Relaxed structures: SrWO4

A uniaxial stress strained SrWO4 along [110]. Positive strain is tensile. The atoms and the rest of the lattice relaxed, so that the only stress is the imposed one.

SrWO4 (I41/a), -1.5% uniaxial strain along [110], relaxed in r2SCAN:
{"group": "C2/c", "cell": {"a": 7.565, "b": 11.983, "c": 5.377, "beta": 134.13}, "sites": [["O", "8f", 0.1418, 0.2927, 0.1549], ["O", "8f", 0.235, 0.4576, 0.6263], ["Sr", "4e", 0, 0.1251, 0.75], ["W", "4e", 0, 0.3763, 0.25]]}

SrWO4 (I41/a), -1.5% uniaxial strain along [110], relaxed in PBEsol:
{"group": "C2/c", "cell": {"a": 7.529, "b": 11.882, "c": 5.348, "beta": 134.06}, "sites": [["O", "8f", 0.1438, 0.2922, 0.1565], ["O", "8f", 0.2356, 0.4588, 0.63], ["Sr", "4e", 0, 0.1252, 0.75], ["W", "4e", 0, 0.3769, 0.25]]}

SrWO4 (I41/a), -0.75% uniaxial strain along [110], relaxed in r2SCAN:
{"group": "C2/c", "cell": {"a": 7.623, "b": 11.959, "c": 5.405, "beta": 134.58}, "sites": [["O", "8f", 0.1415, 0.2925, 0.1555], ["O", "8f", 0.235, 0.4576, 0.6262], ["Sr", "4e", 0, 0.125, 0.75], ["W", "4e", 0, 0.3756, 0.25]]}

SrWO4 (I41/a), -0.75% uniaxial strain along [110], relaxed in PBEsol:
{"group": "C2/c", "cell": {"a": 7.586, "b": 11.859, "c": 5.377, "beta": 134.54}, "sites": [["O", "8f", 0.1437, 0.2918, 0.1572], ["O", "8f", 0.2357, 0.4586, 0.6296], ["Sr", "4e", 0, 0.1251, 0.75], ["W", "4e", 0, 0.3759, 0.25]]}

SrWO4 (I41/a), +0.75% uniaxial strain along [110], relaxed in r2SCAN:
{"group": "C2/c", "cell": {"a": 7.664, "b": 11.907, "c": 5.434, "beta": 134.6}, "sites": [["O", "8f", 0.141, 0.2077, 0.1559], ["O", "8f", 0.2341, 0.0422, 0.6247], ["Sr", "4e", 0, 0.3749, 0.75], ["W", "4e", 0, 0.1244, 0.25]]}

SrWO4 (I41/a), +0.75% uniaxial strain along [110], relaxed in PBEsol:
{"group": "C2/c", "cell": {"a": 7.625, "b": 11.81, "c": 5.405, "beta": 134.56}, "sites": [["O", "8f", 0.1432, 0.2084, 0.1576], ["O", "8f", 0.2348, 0.0411, 0.6281], ["Sr", "4e", 0, 0.3748, 0.75], ["W", "4e", 0, 0.1241, 0.25]]}

SrWO4 (I41/a), +1.5% uniaxial strain along [110], relaxed in r2SCAN:
{"group": "C2/c", "cell": {"a": 7.647, "b": 11.881, "c": 5.438, "beta": 134.2}, "sites": [["O", "8f", 0.1409, 0.2077, 0.1558], ["O", "8f", 0.2332, 0.042, 0.6231], ["Sr", "4e", 0, 0.3748, 0.75], ["W", "4e", 0, 0.1238, 0.25]]}

SrWO4 (I41/a), +1.5% uniaxial strain along [110], relaxed in PBEsol:
{"group": "C2/c", "cell": {"a": 7.606, "b": 11.785, "c": 5.406, "beta": 134.14}, "sites": [["O", "8f", 0.143, 0.2083, 0.1573], ["O", "8f", 0.234, 0.0408, 0.6269], ["Sr", "4e", 0, 0.3747, 0.75], ["W", "4e", 0, 0.1233, 0.25]]}

SrWO4 (I41/a), +1.5% uniaxial strain along [110], other dimensions held, relaxed in r2SCAN:
{"group": "C2/c", "cell": {"a": 7.681, "b": 11.932, "c": 5.472, "beta": 134.57}, "sites": [["O", "8f", 0.1401, 0.2076, 0.1555], ["O", "8f", 0.2339, 0.0424, 0.622], ["Sr", "4e", 0, 0.3749, 0.75], ["W", "4e", 0, 0.1245, 0.25]]}

SrWO4 (I41/a), +1.5% uniaxial strain along [110], other dimensions held, relaxed in PBEsol:
{"group": "C2/c", "cell": {"a": 7.644, "b": 11.835, "c": 5.446, "beta": 134.57}, "sites": [["O", "8f", 0.1424, 0.2084, 0.1571], ["O", "8f", 0.2346, 0.0415, 0.6253], ["Sr", "4e", 0, 0.3748, 0.75], ["W", "4e", 0, 0.1243, 0.25]]}
